Relaxed structures: La2CuAu3Sn4

In La2CuAu3Sn4, every Sn atom was replaced by In, Sb or Pb. Each began in the structure of La2CuAu3Sn4, and the atoms and the lattice relaxed within its symmetry.

La2CuAu3In4 (P-4m2), unstable to distortion according to a learned potential, relaxed in PBEsol (Quantum ESPRESSO):
{"group": "P-4m2", "cell": {"a": 4.544, "c": 11.066}, "sites": [["Au", "1b", 0.5, 0.5, 0], ["Au", "2g", 0, 0.5, 0.6403], ["Cu", "1a", 0, 0, 0], ["In", "1c", 0.5, 0.5, 0.5], ["In", "1d", 0, 0, 0.5], ["In", "2g", 0, 0.5, 0.8778], ["La", "2g", 0, 0.5, 0.24]]}

La2CuAu3Sb4 (P-4m2), unstable to distortion according to a learned potential, relaxed in PBEsol (Quantum ESPRESSO):
{"group": "P-4m2", "cell": {"a": 4.722, "c": 10.744}, "sites": [["Au", "1b", 0.5, 0.5, 0], ["Au", "2g", 0, 0.5, 0.6374], ["Cu", "1a", 0, 0, 0], ["La", "2g", 0, 0.5, 0.2311], ["Sb", "1c", 0.5, 0.5, 0.5], ["Sb", "1d", 0, 0, 0.5], ["Sb", "2g", 0, 0.5, 0.8789]]}

La2CuAu3Pb4 (P-4m2), unstable to distortion according to a learned potential, relaxed in PBEsol (Quantum ESPRESSO):
{"group": "P-4m2", "cell": {"a": 4.657, "c": 11.53}, "sites": [["Au", "1b", 0.5, 0.5, 0], ["Au", "2g", 0, 0.5, 0.6454], ["Cu", "1a", 0, 0, 0], ["La", "2g", 0, 0.5, 0.2237], ["Pb", "1c", 0.5, 0.5, 0.5], ["Pb", "1d", 0, 0, 0.5], ["Pb", "2g", 0, 0.5, 0.8775]]}

La2CuAu3Pb4 (P-4m2), held on the lattice of La2CuAu3Sn4, relaxed in r2SCAN (VASP):
{"group": "P-4m2", "cell": {"a": 4.593, "c": 11.305}, "sites": [["Au", "1b", 0.5, 0.5, 0], ["Au", "2g", 0, 0.5, 0.6449], ["Cu", "1a", 0, 0, 0], ["La", "2g", 0, 0.5, 0.2299], ["Pb", "1c", 0.5, 0.5, 0.5], ["Pb", "1d", 0, 0, 0.5], ["Pb", "2g", 0, 0.5, 0.8776]]}

La2CuAu3Pb4 (P-4m2), held on the lattice of La2CuAu3Sn4, relaxed in PBEsol (Quantum ESPRESSO):
{"group": "P-4m2", "cell": {"a": 4.547, "c": 11.21}, "sites": [["Au", "1b", 0.5, 0.5, 0], ["Au", "2g", 0, 0.5, 0.6448], ["Cu", "1a", 0, 0, 0], ["La", "2g", 0, 0.5, 0.2307], ["Pb", "1c", 0.5, 0.5, 0.5], ["Pb", "1d", 0, 0, 0.5], ["Pb", "2g", 0, 0.5, 0.8774]]}
